Relaxed structures: RhCo

Films of RhCo with (10-10) faces were cut to different thicknesses. Each has the bulk's composition, and bare surfaces. Indices refer to the conventional cell of the ordered crystal (P-3m1). On the cubic axes of the simpler crystal in which Co and Rh aren't told apart, (10-10) is of the type {211}. The in-plane lattice was held at the bulk's, and all atoms relaxed.

RhCo (P-3m1), spin-polarized, relaxed in PBEsol:
{"group": "P-3m1", "cell": {"a": 2.604, "c": 12.441}, "sites": [["Co", "1a", 0, 0, 0], ["Co", "2d", "1/3", "2/3", 0.1544], ["Rh", "1b", 0, 0, 0.5], ["Rh", "2d", "1/3", "2/3", 0.6788]]}

The (10-10) surface of RhCo (P-3m1), 4.5 Å film, spin-polarized, relaxed in PBEsol:
12
Lattice="2.604 0 0 0 12.4409 0 0 0 16.7585" pbc="T T F"
Rh 0 8.418 6.691
Co 0 1.849 6.771
Rh 1.302 6.251 7.244
Co 1.302 12.394 7.397
Rh 0 4.062 7.792
Co 0 10.452 8.018
Co 1.302 1.989 8.741
Rh 1.302 8.379 8.966
Co 0 0.047 9.361
Rh 0 6.19 9.515
Co 1.302 10.592 9.987
Rh 1.302 4.023 10.067

The (10-10) surface of RhCo (P-3m1), 4.5 Å film, spin-polarized, relaxed in r2SCAN (doubtful):
12
Lattice="2.6228 0 0 0 12.6096 0 0 0 16.7585" pbc="T T F"
Rh 0 8.357 6.426
Co 0 1.791 7.116
Rh 1.311 6.212 7.233
Co 1.311 12.469 7.423
Co 0 10.479 7.64
Rh 0 4.059 8.031
Rh 1.311 8.551 8.728
Co 1.311 2.131 9.118
Co 0 0.141 9.335
Rh 0 6.397 9.526
Co 1.311 10.819 9.642
Rh 1.311 4.253 10.332

The (10-10) surface of RhCo (P-3m1), 6.8 Å film, spin-polarized, relaxed in PBEsol:
18
Lattice="2.604 0 0 0 12.4409 0 0 0 19.0136" pbc="T T F"
Rh 0 8.366 6.586
Co 0 1.823 6.832
Rh 1.302 6.201 7.244
Co 1.302 12.387 7.474
Rh 0 4.021 7.904
Co 0 10.461 8.066
Co 1.302 1.94 8.83
Rh 1.302 8.422 8.811
Co 0 0 9.507
Rh 0 6.22 9.507
Rh 1.302 4.019 10.202
Co 1.302 10.501 10.183
Co 0 1.98 10.948
Rh 0 8.42 11.109
Co 1.302 0.054 11.54
Rh 1.302 6.24 11.769
Co 0 10.618 12.182
Rh 0 4.075 12.427

The (10-10) surface of RhCo (P-3m1), 6.8 Å film, spin-polarized, relaxed in r2SCAN (doubtful):
18
Lattice="2.6228 0 0 0 12.6096 0 0 0 19.0136" pbc="T T F"
Rh 0 8.292 6.362
Co 0 1.67 7.166
Rh 1.311 6.122 7.223
Co 1.311 12.375 7.552
Co 0 10.4 7.703
Rh 0 3.971 8.018
Rh 1.311 8.455 8.642
Co 1.311 2.001 9.169
Co 0 0 9.507
Rh 0 6.305 9.507
Co 1.311 10.609 9.844
Rh 1.311 4.155 10.371
Rh 0 8.639 10.995
Co 0 2.21 11.311
Co 1.311 0.234 11.461
Rh 1.311 6.487 11.79
Co 0 10.94 11.848
Rh 0 4.318 12.651

The (10-10) surface of RhCo (P-3m1), 9.0 Å film, spin-polarized, relaxed in PBEsol:
24
Lattice="2.604 0 0 0 12.4409 0 0 0 21.2687" pbc="T T F"
Rh 0 8.376 6.534
Co 0 1.816 6.868
Rh 1.302 6.211 7.204
Co 1.302 12.38 7.561
Rh 0 4.024 7.877
Co 0 10.454 8.129
Rh 1.302 8.399 8.761
Co 1.302 1.945 8.86
Rh 0 6.19 9.503
Co 0 0.006 9.576
Rh 1.302 4.022 10.227
Co 1.302 10.479 10.219
Co 0 1.962 11.05
Rh 0 8.419 11.042
Co 1.302 12.435 11.692
Rh 1.302 6.251 11.766
Co 0 10.496 12.409
Rh 0 4.042 12.508
Co 1.302 1.987 13.14
Rh 1.302 8.417 13.391
Co 0 0.061 13.707
Rh 0 6.23 14.064
Co 1.302 10.625 14.401
Rh 1.302 4.065 14.735

The (10-10) surface of RhCo (P-3m1), 9.0 Å film, spin-polarized, relaxed in r2SCAN (doubtful):
24
Lattice="2.6228 0 0 0 12.6096 0 0 0 21.2687" pbc="T T F"
Rh 0 8.438 6.505
Co 0 1.789 6.889
Rh 1.311 6.253 7.192
Co 1.311 12.525 7.552
Rh 0 4.043 7.868
Co 0 10.552 8.038
Rh 1.311 8.515 8.747
Co 1.311 1.98 8.898
Rh 0 6.27 9.503
Co 0 0.01 9.573
Rh 1.311 4.072 10.228
Co 1.311 10.627 10.182
Rh 0 8.538 11.04
Co 0 1.983 11.087
Co 1.311 12.6 11.696
Rh 1.311 6.34 11.765
Co 0 10.629 12.371
Rh 0 4.095 12.521
Co 1.311 2.058 13.231
Rh 1.311 8.566 13.4
Co 0 0.085 13.717
Rh 0 6.356 14.077
Co 1.311 10.821 14.38
Rh 1.311 4.172 14.764
